Computed properties of WMoSi3C5 (R3m)

The starting structure is that of SiC (R3m), with 1/5 of the Si replaced by W and 1/5 of the Si replaced by Mo in one ordered arrangement.

Method
We optimised the atoms and lattice with plane-wave r2SCAN in our DFT code, keeping the symmetry. For comparison we relaxed it with the hybrid HSE06 (our DFT code) and PBEsol (our DFT code).

Computing times, on virtual CPUs of a shared AMD EPYC server
Method | k-points | One run
r2SCAN (our DFT code) | 12×12×12 | 3.2 min on 1 CPU
PBEsol (our DFT code) | 12×12×12 | 91 s on 1 CPU
LAK (VASP) | 12×12×12 | not given
HSE06 (our DFT code) | 11×11×11 | 87 s on 16 CPUs
HSE12s (our DFT code) | 11×11×11 | 90 s on 16 CPUs
PBEsol+DMFT (w2dynamics) | 12×12×12 | not given
One run is the wall time to compute the 10-atom cell from scratch, at fixed geometry with those k-points, plus any analysis of its bands, orbitals and charges, which differs between methods. DMFT's k-points and times are for primitive cells, which can have fewer atoms, and one run covers its bands and all the iterations of its loop.

The formation energy's elemental references include diamond-cubic C. HSE06 tends to make a metal's bands too wide and its moments too large, so a GGA is often nearer to measurement. The density of states is a broadened average over interpolated bands, and can be 20% or more from the value at the Fermi level itself.

Properties
Formation energy (eV/atom): r2SCAN gives 0.136, HSE06 gives 0.238, PBEsol gives 0.196
Volume per atom (Å³): r2SCAN gives 11.36, HSE06 gives 11.26, PBEsol gives 11.26
Density of states at E_F (states/eV per atom): r2SCAN gives 0.31, HSE06 gives 0.24, PBEsol gives 0.33
Highest phonon at Γ (cm⁻¹): r2SCAN gives 816, PBEsol gives 803

It has no band gap in r2SCAN, and the states at the Fermi level are mainly W d, Mo d and C p. It has none in HSE06 or HSE12s either. Dynamical mean-field theory (PBEsol+DMFT in w2dynamics; U = 3.2 eV and J = 0.53 eV on Mo d) describes the paramagnet at 600 K. Such results depend on U and J. The paramagnet is a Fermi liquid. It has a mass enhancement of 1.1 and no large unscreened d moment.

Stability
At 0 K, r2SCAN finds no imaginary vibration at the zone centre. In r2SCAN it is unstable against its elements.

Structure
The crystal is trigonal (R3m). Its primitive cell in JSON:
{"lattice_angstrom": [[1.5489, 2.6827, 0.0], [-1.5489, 2.6827, 0.0], [0.0, -1.7885, 13.6722]], "species": ["C", "C", "C", "C", "C", "Si", "Si", "Si", "Mo", "W"], "fractional": [[0.1362, 0.1362, 0.4085], [0.3937, 0.3937, 0.1812], [0.6045, 0.6045, 0.8136], [0.8637, 0.8637, 0.5912], [0.9992, 0.9992, 0.9977], [0.3473, 0.3473, 0.0419], [0.8162, 0.8162, 0.4485], [0.9522, 0.9522, 0.8567], [0.5529, 0.5529, 0.6588], [0.084, 0.084, 0.2519]]}